Tetragonal Zr2RhNiCu2In2 from first principles

Zr2RhNiCu2In2 was derived from Zr2PdNiCu2In2 (P-4m2) by replacing Pd by Rh.

We optimised the atoms and lattice with plane-wave r2SCAN in our DFT code, keeping the symmetry. We then ran the hybrid HSE06 (our DFT code) and the hybrid HISS (our DFT code) on the result. For comparison we relaxed it with the machine-learned potential PET-OMat-S.

Computing times, on virtual CPUs of a shared AMD EPYC server
Method | k-points | One run
r2SCAN (our DFT code) | 9×9×6 | 1.7 min on 1 CPU
r2SCAN (VASP) | 9×9×6 | not given
r2SCAN+rVV10 (our DFT code) | 9×9×6 | 1.8 min on 2 CPUs
HSE06 (our DFT code) | 7×7×5 | 1.8 min on 6 CPUs
HISS (our DFT code) | 7×7×5 | 2.1 min on 6 CPUs
PET-OMat-S | n/a | under 1 s on 1 CPU
One run is the wall time to compute the 8-atom cell from scratch, at fixed geometry with those k-points, plus any analysis of its bands, orbitals and charges, which differs between methods.

The properties listed below are for a state with no moment on Ni. HSE06 tends to make a metal's bands too wide and its moments too large, so a GGA is often nearer to measurement. HISS tends to make a metal's bands too wide and its moments too large, so a GGA is often nearer to measurement. HISS is a doubly range-separated hybrid on PBE, with exact exchange only at middle range. The density of states is a broadened average over interpolated bands, and can be 20% or more from the value at the Fermi level itself.

The crystal is tetragonal (P-4m2). Its primitive cell in JSON:
{"lattice_angstrom": [[4.5117, 0.0, 0.0], [0.0, 4.5117, 0.0], [0.0, 0.0, 6.4047]], "species": ["Ni", "Cu", "Cu", "Zr", "Zr", "Rh", "In", "In"], "fractional": [[0.0, 0.0, 0.0], [0.5, 0.5, 0.0], [0.0, 0.0, 0.5], [0.0, 0.5, 0.2465], [0.5, 0.0, 0.7535], [0.5, 0.5, 0.5], [0.0, 0.5, 0.7571], [0.5, 0.0, 0.2429]]}

Property | Method and value
Formation energy (eV/atom) | r2SCAN gives −0.445, PET-OMat-S gives −0.397
Volume per atom (Å³) | r2SCAN gives 16.30, PET-OMat-S gives 16.61
Bulk modulus (GPa) | PET-OMat-S gives 131
Density of states at E_F (states/eV per atom) | r2SCAN gives 0.60, HSE06 gives 0.47, HISS gives 0.44

It has no band gap in r2SCAN. It has none in HSE06 or HISS either.

At 0 K, PET-OMat-S finds no imaginary vibration in a supercell of 64 atoms.